BiTaS4 (I41/a)

This crystal was built from BiTaO4 (I41/a) by replacing O by S.

How was it computed?
We optimised the atoms and lattice with plane-wave r2SCAN in our DFT code, keeping the symmetry. For comparison we relaxed it with the hybrid HSE06 (VASP), PBEsol (our DFT code) and the machine-learned potential MACE-MPA-0.

Computing times, on virtual CPUs of a shared AMD EPYC server
Method | k-points | One run
r2SCAN (our DFT code) | 5×5×5 | 55 s on 1 CPU
PBEsol (our DFT code) | 5×5×5 | 32 s on 1 CPU
r2SCAN+D3(BJ)-ATM (our DFT code) | 5×5×5 | 36 s on 1 CPU
HSE06 (VASP) | 3×3×3 | not given
MACE-MPA-0 | n/a | under 1 s on 1 CPU
One run is the wall time to compute the 12-atom cell from scratch, at fixed geometry with those k-points, plus any analysis of its bands, orbitals and charges, which differs between methods. Semilocal runs correct the energies, forces and stresses of HSE06 (VASP) for a coarse k-mesh, and a single run's time leaves them out.

A machine-learned potential finds that this structure, once disturbed, distorts and gains at least 91 meV per atom. Spin-orbit coupling is left out of the properties listed below, though the crystal holds Bi. The formation energy's elemental references include the S8 molecule. The HSE06 k-mesh is coarse, which can put its gap about 0.05 eV off.

Where are the atoms?
Tetragonal, I41/a (No. 88, origin choice 1), with a = 6.313 Å, c = 14.448 Å
S 16f (0.233, 0.343, 0.0824)
Ta 4b (0, 0, 1/2)
Bi 4a (0, 0, 0)

Ta has 4 S at 2.29 Å; Bi has 8 S at 2.88 to 3.00 Å.

What is known of its stability?
At 0 K, r2SCAN finds a vibration that is very soft or unstable.

What does the calculation predict?
Property | Method and value
Band gap (eV) | r2SCAN gives 1.15, HSE06 gives 1.61, PBEsol gives 0.83
Formation energy (eV/atom) | r2SCAN gives −0.662, HSE06 gives −0.529, PBEsol gives −0.540, MACE-MPA-0 gives −0.484
Volume per atom (Å³) | r2SCAN gives 24.00, HSE06 gives 23.73, PBEsol gives 23.18, MACE-MPA-0 gives 24.37
Harmonic-mean electron mass (m_e) | r2SCAN gives 0.510, PBEsol gives 0.463
Harmonic-mean hole mass (m_e) | r2SCAN gives 0.77
Highest TO phonon at Γ (cm⁻¹) | r2SCAN gives 433, PBEsol gives 424, MACE-MPA-0 gives 374

In r2SCAN the gap is indirect; the valence edge is mainly S p. GAM in the program VASP disagrees on the harmonic-mean hole mass, giving 1.00 m_e.